Relaxed structures: V2WCr3

Films of V2WCr3 with (100) faces were cut to different thicknesses. Each has the bulk's composition, and bare surfaces. Indices refer to the conventional cell of the ordered crystal (Cmmm). On the cubic axes of the simpler crystal in which V and W aren't told apart, (100) is of the type {110}. The in-plane lattice was held at the bulk's, and all atoms relaxed.

V2WCr3 (Cmmm), relaxed in PBEsol:
{"group": "Cmmm", "cell": {"a": 4.142, "b": 12.355, "c": 2.926}, "sites": [["Cr", "2c", 0, 0.5, 0.5], ["Cr", "4j", 0, 0.1696, 0.5], ["V", "4i", 0, 0.3317, 0], ["W", "2a", 0, 0, 0]]}

The (100) surface of V2WCr3 (Cmmm), 4.1 Å film, relaxed in r2SCAN:
12
Lattice="2.9427 0 0 0 12.4246 0 0 0 15.0711" pbc="T T F"
W 0 6.212 6.393
Cr 1.471 0 6.575
Cr 1.471 4.185 6.617
Cr 1.471 8.24 6.617
V 0 1.967 6.671
V 0 10.457 6.671
V 0 4.245 8.4
V 0 8.18 8.4
Cr 1.471 2.028 8.455
Cr 1.471 6.212 8.496
Cr 1.471 10.397 8.455
W 0 0 8.678

The (100) surface of V2WCr3 (Cmmm), 4.1 Å film, relaxed in PBEsol:
12
Lattice="2.9256 0 0 0 12.3556 0 0 0 15.0711" pbc="T T F"
W 0 6.178 6.42
Cr 1.463 0 6.602
Cr 1.463 4.137 6.619
Cr 1.463 8.218 6.619
V 0 1.977 6.656
V 0 10.378 6.656
V 0 4.2 8.416
V 0 8.155 8.416
Cr 1.463 2.041 8.452
Cr 1.463 6.178 8.469
Cr 1.463 10.315 8.452
W 0 0 8.651

The (100) surface of V2WCr3 (Cmmm), 6.2 Å film, relaxed in r2SCAN:
18
Lattice="2.9427 0 0 0 12.4246 0 0 0 17.1423" pbc="T T F"
Cr 1.471 0 6.538
W 0 6.212 6.463
V 0 2.112 6.571
Cr 1.471 4.136 6.568
Cr 1.471 8.289 6.568
V 0 10.313 6.571
W 0 0 8.571
Cr 1.471 2.119 8.571
V 0 4.175 8.571
Cr 1.471 6.212 8.571
V 0 8.25 8.571
Cr 1.471 10.305 8.571
Cr 1.471 0 10.604
V 0 2.112 10.572
Cr 1.471 4.136 10.575
Cr 1.471 8.289 10.575
V 0 10.313 10.572
W 0 6.212 10.679

The (100) surface of V2WCr3 (Cmmm), 6.2 Å film, relaxed in PBEsol:
18
Lattice="2.9256 0 0 0 12.3556 0 0 0 17.1423" pbc="T T F"
W 0 6.178 6.474
Cr 1.463 0 6.559
V 0 2.096 6.573
Cr 1.463 4.107 6.595
Cr 1.463 8.249 6.595
V 0 10.259 6.573
W 0 0 8.571
Cr 1.463 2.107 8.571
V 0 4.146 8.571
Cr 1.463 6.178 8.571
V 0 8.21 8.571
Cr 1.463 10.249 8.571
Cr 1.463 4.107 10.547
Cr 1.463 8.249 10.547
Cr 1.463 0 10.583
V 0 2.096 10.569
V 0 10.259 10.569
W 0 6.178 10.669

The (100) surface of V2WCr3 (Cmmm), 8.3 Å film, relaxed in r2SCAN:
24
Lattice="2.9427 0 0 0 12.4246 0 0 0 19.2134" pbc="T T F"
Cr 1.471 0 6.524
W 0 6.212 6.497
V 0 2.109 6.57
Cr 1.471 4.122 6.579
Cr 1.471 8.303 6.579
V 0 10.316 6.57
W 0 0 8.539
Cr 1.471 2.104 8.56
V 0 4.143 8.571
Cr 1.471 6.212 8.552
V 0 8.282 8.571
Cr 1.471 10.32 8.56
V 0 2.07 10.642
V 0 10.355 10.642
Cr 1.471 0 10.662
Cr 1.471 4.108 10.654
W 0 6.212 10.674
Cr 1.471 8.317 10.654
Cr 1.471 2.09 12.635
V 0 4.103 12.643
V 0 8.321 12.643
Cr 1.471 10.334 12.635
W 0 0 12.716
Cr 1.471 6.212 12.689

The (100) surface of V2WCr3 (Cmmm), 8.3 Å film, relaxed in PBEsol:
24
Lattice="2.9256 0 0 0 12.3556 0 0 0 19.2134" pbc="T T F"
W 0 6.178 6.506
Cr 1.463 0 6.556
V 0 2.085 6.583
Cr 1.463 4.089 6.612
Cr 1.463 8.266 6.612
V 0 10.27 6.583
W 0 0 8.559
Cr 1.463 2.091 8.571
V 0 4.115 8.572
Cr 1.463 6.178 8.551
V 0 8.241 8.572
Cr 1.463 10.264 8.571
V 0 2.063 10.642
Cr 1.463 4.086 10.643
Cr 1.463 8.269 10.643
V 0 10.293 10.642
Cr 1.463 0 10.663
W 0 6.178 10.655
Cr 1.463 2.089 12.601
V 0 4.092 12.631
V 0 8.263 12.631
Cr 1.463 10.267 12.601
W 0 0 12.708
Cr 1.463 6.178 12.658
